Relaxed structures: In3GaN4

A uniaxial stress strained In3GaN4 along [010]. Positive strain is tensile. Indices refer to the conventional cell of the ordered crystal (Pm). The atoms and the rest of the lattice relaxed, so that the only stress is the imposed one.

In3GaN4 (Pm), relaxed in r2SCAN:
{"group": "Pm", "cell": {"a": 5.591, "b": 3.447, "c": 6.004, "beta": 90.09}, "sites": [["Ga", "1a", 0.9975, 0, 0.1647], ["In", "1a", 0.4989, 0, 0.841], ["In", "1b", 0.4996, 0.5, 0.3269], ["In", "1b", 0.9994, 0.5, 0.6656], ["N", "1a", 0.1125, 0, 0.8561], ["N", "1a", 0.6494, 0, 0.1686], ["N", "1b", 0.1079, 0.5, 0.3126], ["N", "1b", 0.6147, 0.5, 0.6646]]}

In3GaN4 (Pm), +1% uniaxial strain along [010], relaxed in r2SCAN:
{"group": "Pm", "cell": {"a": 5.579, "b": 3.481, "c": 5.981, "beta": 90.09}, "sites": [["Ga", "1a", 0.9977, 0, 0.1648], ["In", "1a", 0.4996, 0, 0.8402], ["In", "1b", 0.0001, 0.5, 0.6662], ["In", "1b", 0.5003, 0.5, 0.3262], ["N", "1a", 0.112, 0, 0.8549], ["N", "1a", 0.6488, 0, 0.1701], ["N", "1b", 0.1075, 0.5, 0.3115], ["N", "1b", 0.6141, 0.5, 0.666]]}

In3GaN4 (Pm), +1% uniaxial strain along [010], relaxed in PBEsol:
{"group": "Pm", "cell": {"a": 5.573, "b": 3.473, "c": 5.966, "beta": 90.1}, "sites": [["Ga", "1a", 0.9978, 0, 0.1652], ["In", "1a", 0.4993, 0, 0.84], ["In", "1b", 0.0001, 0.5, 0.6661], ["In", "1b", 0.4996, 0.5, 0.3262], ["N", "1a", 0.1124, 0, 0.8546], ["N", "1a", 0.6485, 0, 0.1702], ["N", "1b", 0.1077, 0.5, 0.3118], ["N", "1b", 0.6146, 0.5, 0.6659]]}

In3GaN4 (Pm), +2% uniaxial strain along [010], relaxed in r2SCAN:
{"group": "Pm", "cell": {"a": 5.566, "b": 3.516, "c": 5.959, "beta": 90.09}, "sites": [["Ga", "1a", 0.9978, 0, 0.1649], ["In", "1a", 0.5002, 0, 0.8394], ["In", "1b", 0.0007, 0.5, 0.6668], ["In", "1b", 0.5009, 0.5, 0.3256], ["N", "1a", 0.1115, 0, 0.8536], ["N", "1a", 0.6482, 0, 0.1716], ["N", "1b", 0.1072, 0.5, 0.3105], ["N", "1b", 0.6135, 0.5, 0.6676]]}

In3GaN4 (Pm), +2% uniaxial strain along [010], relaxed in PBEsol:
{"group": "Pm", "cell": {"a": 5.562, "b": 3.507, "c": 5.943, "beta": 90.09}, "sites": [["Ga", "1a", 0.9979, 0, 0.1654], ["In", "1a", 0.5, 0, 0.8392], ["In", "1b", 0.0007, 0.5, 0.6667], ["In", "1b", 0.5002, 0.5, 0.3256], ["N", "1a", 0.1119, 0, 0.8533], ["N", "1a", 0.6479, 0, 0.1717], ["N", "1b", 0.1074, 0.5, 0.3106], ["N", "1b", 0.614, 0.5, 0.6675]]}

In3GaN4 (Pm), +3% uniaxial strain along [010], relaxed in r2SCAN:
{"group": "Pm", "cell": {"a": 5.554, "b": 3.55, "c": 5.936, "beta": 90.08}, "sites": [["Ga", "1a", 0.9979, 0, 0.165], ["In", "1a", 0.5009, 0, 0.8387], ["In", "1b", 0.0014, 0.5, 0.6674], ["In", "1b", 0.5015, 0.5, 0.3249], ["N", "1a", 0.111, 0, 0.8524], ["N", "1a", 0.6476, 0, 0.1732], ["N", "1b", 0.1069, 0.5, 0.3094], ["N", "1b", 0.6129, 0.5, 0.6691]]}

In3GaN4 (Pm), +3% uniaxial strain along [010], relaxed in PBEsol:
{"group": "Pm", "cell": {"a": 5.55, "b": 3.541, "c": 5.919, "beta": 90.08}, "sites": [["Ga", "1a", 0.9981, 0, 0.1655], ["In", "1a", 0.5006, 0, 0.8384], ["In", "1b", 0.0013, 0.5, 0.6673], ["In", "1b", 0.5008, 0.5, 0.3249], ["N", "1a", 0.1114, 0, 0.852], ["N", "1a", 0.6473, 0, 0.1733], ["N", "1b", 0.107, 0.5, 0.3095], ["N", "1b", 0.6134, 0.5, 0.669]]}

In3GaN4 (Pm), +3% uniaxial strain along [010], other dimensions held, relaxed in r2SCAN:
{"group": "Pm", "cell": {"a": 5.591, "b": 3.55, "c": 6.004, "beta": 90.09}, "sites": [["Ga", "1a", 0.9975, 0, 0.1644], ["In", "1a", 0.5007, 0, 0.8391], ["In", "1b", 0.0009, 0.5, 0.6672], ["In", "1b", 0.5018, 0.5, 0.3257], ["N", "1a", 0.1112, 0, 0.8534], ["N", "1a", 0.6475, 0, 0.1715], ["N", "1b", 0.1072, 0.5, 0.3107], ["N", "1b", 0.6131, 0.5, 0.6679]]}

In3GaN4 (Pm), +3% uniaxial strain along [010], other dimensions held, relaxed in PBEsol:
{"group": "Pm", "cell": {"a": 5.586, "b": 3.541, "c": 5.989, "beta": 90.1}, "sites": [["Ga", "1a", 0.9978, 0, 0.1649], ["In", "1a", 0.5004, 0, 0.8389], ["In", "1b", 0.0009, 0.5, 0.6671], ["In", "1b", 0.501, 0.5, 0.3257], ["N", "1a", 0.1117, 0, 0.8531], ["N", "1a", 0.6472, 0, 0.1716], ["N", "1b", 0.1074, 0.5, 0.3109], ["N", "1b", 0.6136, 0.5, 0.6678]]}
